Relaxed structures: Pd2Zn

In Pd2Zn at 8 GPa, every Zn atom was replaced by Ag or Pt. Each began in the structure of Pd2Zn, and the atoms and the lattice relaxed at 8 GPa within its symmetry.

Pd2Pt (Cmcm), at 8 GPa, relaxed in PBEsol (VASP):
{"group": "Cmcm", "cell": {"a": 3.86, "b": 11.522, "c": 3.831}, "sites": [["Pd", "4c", 0, 0.2489, 0.75], ["Pd", "4c", 0, 0.4159, 0.25], ["Pt", "4c", 0, 0.0829, 0.25]]}
